Relaxed structures: Th2In

In Th2In, every In atom was replaced by Al, Ag or Tl. Each began in the structure of Th2In, and the atoms and the lattice relaxed within its symmetry.

Th2In (I4/mcm), relaxed in optB88-vdW (VASP):
{"group": "I4/mcm", "cell": {"a": 7.815, "c": 6.028}, "sites": [["In", "4a", 0, 0, 0.25], ["Th", "8h", 0.1527, 0.3473, 0]]}

Th2In (I4/mcm), relaxed in r2SCAN+D3(BJ)-ATM (our DFT code):
{"group": "I4/mcm", "cell": {"a": 7.832, "c": 5.95}, "sites": [["In", "4a", 0, 0, 0.25], ["Th", "8h", 0.1524, 0.3476, 0]]}

Th2Al (I4/mcm), relaxed in r2SCAN+D3(BJ)-ATM (our DFT code):
{"group": "I4/mcm", "cell": {"a": 7.756, "c": 5.553}, "sites": [["Al", "4a", 0, 0, 0.25], ["Th", "8h", 0.1588, 0.3412, 0]]}

Th2Ag (I4/mcm), relaxed in optB88-vdW (VASP):
{"group": "I4/mcm", "cell": {"a": 7.609, "c": 5.826}, "sites": [["Ag", "4a", 0, 0, 0.25], ["Th", "8h", 0.1553, 0.3447, 0]]}

Th2Ag (I4/mcm), relaxed in r2SCAN+D3(BJ)-ATM (our DFT code):
{"group": "I4/mcm", "cell": {"a": 7.594, "c": 5.753}, "sites": [["Ag", "4a", 0, 0, 0.25], ["Th", "8h", 0.1545, 0.3455, 0]]}

Th2Tl (I4/mcm), relaxed in r2SCAN (our DFT code):
{"group": "I4/mcm", "cell": {"a": 7.787, "c": 6.182}, "sites": [["Th", "8h", 0.1515, 0.3485, 0], ["Tl", "4a", 0, 0, 0.25]]}

Th2Tl (I4/mcm), relaxed in PBEsol (our DFT code):
{"group": "I4/mcm", "cell": {"a": 7.678, "c": 6.067}, "sites": [["Th", "8h", 0.1513, 0.3487, 0], ["Tl", "4a", 0, 0, 0.25]]}

Th2Tl (I4/mcm), relaxed in r2SCAN+D3(BJ)-ATM (our DFT code):
{"group": "I4/mcm", "cell": {"a": 7.766, "c": 6.138}, "sites": [["Th", "8h", 0.1514, 0.3486, 0], ["Tl", "4a", 0, 0, 0.25]]}

Th2Ag (I4/mcm), held on the lattice of Th2In, relaxed in r2SCAN (our DFT code):
{"group": "I4/mcm", "cell": {"a": 7.849, "c": 6.002}, "sites": [["Ag", "4a", 0, 0, 0.25], ["Th", "8h", 0.1552, 0.3448, 0]]}

Th2Ag (I4/mcm), held on the lattice of Th2In, relaxed in PBEsol (our DFT code):
{"group": "I4/mcm", "cell": {"a": 7.716, "c": 5.917}, "sites": [["Ag", "4a", 0, 0, 0.25], ["Th", "8h", 0.1561, 0.3439, 0]]}

Th2Ag (I4/mcm), held on the lattice of Th2In, relaxed in r2SCAN+D3(BJ)-ATM (our DFT code):
{"group": "I4/mcm", "cell": {"a": 7.83, "c": 5.953}, "sites": [["Ag", "4a", 0, 0, 0.25], ["Th", "8h", 0.1551, 0.3449, 0]]}
